Trigonal GaPSiSe from first principles

This crystal was built from GaPSiS (P3m1) by replacing S by Se.

Method
The geometry is from r2SCAN+D3(BJ) (VASP, 450 eV cutoff) under symmetry constraints. Single-point runs followed with the hybrid HSE06+D3(BJ) (VASP).

Computing times, on virtual CPUs of a shared Intel Xeon server
Method | k-points | One run
r2SCAN+D3(BJ) (VASP) | 9×9×4 | 57 s on 1 CPU
MGGAC (VASP) | 9×9×4 | 54 s on 1 CPU
r2SCAN+rVV10 (VASP) | 9×9×4 | 2.3 min on 1 CPU
HSEsol (VASP) | 5×5×2 | 1.9 min on 1 CPU
HSE06+D3(BJ) (VASP) | 5×5×2 | 2.2 min on 1 CPU
One run is the wall time to compute the 4-atom cell from scratch, at fixed geometry with those k-points, plus any analysis of its bands, orbitals and charges, which differs between methods.

The formation energy's elemental references include orthorhombic P. A mobility here is the drift mobility that phonons alone allow, with no impurities, defects or alloy disorder; a Hall mobility can be 0.6 to 2 times that. It is from the Boltzmann equation at the r2SCAN+D3(BJ) geometry, with bands fitted to a separate HSE06 run and spin–orbit coupling added. The phonons and couplings are PBEsol's, as the program for them takes no meta-GGA. The phonons are adjusted to match the speeds of sound and zone-centre vibrations of r2SCAN+D3(BJ) (VASP), and PBEsol's permittivity is lowered by a rule tuned to measured ones. In tests with r2SCAN the mobility was 0.7 to 1.2 times the highest measured one for the purest crystals (Si, Ge, GaAs and InP). Across 33 crystals this ratio was typically 1.3, as it was with PBEsol, and between 0.8 and 5 in four cases out of five. A change of under about 10% can be numerical. For electrons, two kinds of valley lie so close in energy that HSE06's usual error could change the mobility greatly.

Structure
{"space_group": "P3m1 (No. 156)", "abc_angstrom": [3.624, 3.624, 7.854], "angles": [90, 90, 120], "sites": [["Si", "1a", 0, 0, 0.2949], ["P", "1b", 0.3333, 0.6667, 0.4163], ["Se", "1c", 0.6667, 0.3333, 0.8384], ["Ga", "1a", 0, 0, 0.9916]]}

Properties
Band gap (eV): r2SCAN+D3(BJ) gives 0.89, HSE06+D3(BJ) gives 1.33
Formation energy (eV/atom): r2SCAN+D3(BJ) gives −0.380
Volume per atom (Å³): r2SCAN+D3(BJ) gives 22.34
Electron mobility at 300 K (mean over directions), in cm²/(V s): r2SCAN+D3(BJ) gives 93.4

In r2SCAN+D3(BJ) the gap is indirect; the valence edge is mainly Se p and P p. PBEsol+D3(BJ) in the program GPAW disagrees on the band gap, giving 0.00 eV. All-electron LDA (VWN) in the program FLEUR disagrees on the band gap, giving 0.49 eV.

Stability
At 0 K, r2SCAN+D3(BJ) finds no imaginary vibration at the zone centre.